Crystal record: NaDySSe (R3m)

NaDySSe was built from NaYSSe (R3m) by replacing Y by Dy.

Method
We optimised the atoms and lattice with plane-wave PBEsol in VASP, keeping the symmetry. For comparison we relaxed it with the machine-learned potential SevenNet-0 and r2SCAN (VASP).

Computing times, on virtual CPUs of a shared AMD EPYC server
Method | k-points | One run
PBEsol (VASP) | 10×10×10 | 12 min on 8 CPUs
r2SCAN (VASP) | 10×10×10 | 13 min on 12 CPUs
TASK (VASP) | 10×10×10 | 57 min on 2 CPUs
SevenNet-0 | n/a | under 1 s on 1 CPU
One run is the wall time to compute the 4-atom cell from scratch, at fixed geometry with those k-points, plus any analysis of its bands, orbitals and charges, which differs between methods.

The formation energy's elemental references include the S8 molecule. PBEsol: Without U the 4f levels lie too near the Fermi level. r2SCAN: Without U the 4f levels lie too near the Fermi level. The density of states is a broadened average over interpolated bands, and can be 20% or more from the value at the Fermi level itself. The spins were started parallel, and another order may lie lower.

Structure
data_NaDySSe
_symmetry_space_group_name_H-M 'R3m'
_symmetry_Int_Tables_number 160
_cell_length_a 4.007
_cell_length_b 4.007
_cell_length_c 20.23
_cell_angle_alpha 90
_cell_angle_beta 90
_cell_angle_gamma 120
loop_
_atom_site_label
_atom_site_fract_x
_atom_site_fract_y
_atom_site_fract_z
Na1 0 0 0.0014
S1 0 0 0.7565
Se1 0 0 0.2421
Dy1 0 0 0.4944

Properties
Property | PBEsol | SevenNet-0 | r2SCAN
Formation energy (eV/atom) | −1.740 | −1.786 | −1.970
Spin moment per atom (μB) | 1.25 | n/a | 1.25
Volume per atom (Å³) | 23.44 | 24.48 | 24.05
Bulk modulus (GPa) | n/a | 41 | n/a
Density of states at E_F (states/eV per atom) | 1.48 | n/a | 0.80

It has no band gap in PBEsol, and the states at the Fermi level are mainly Dy f. All-electron PBEsol in the program FLEUR disagrees on the density of states at E_F, giving 3.93 states/eV per atom. The hybrid HSE06 in the program VASP has no result, as it failed a test of convergence.

Stability
At 0 K, SevenNet-0 finds no imaginary vibration in a supercell of 16 atoms.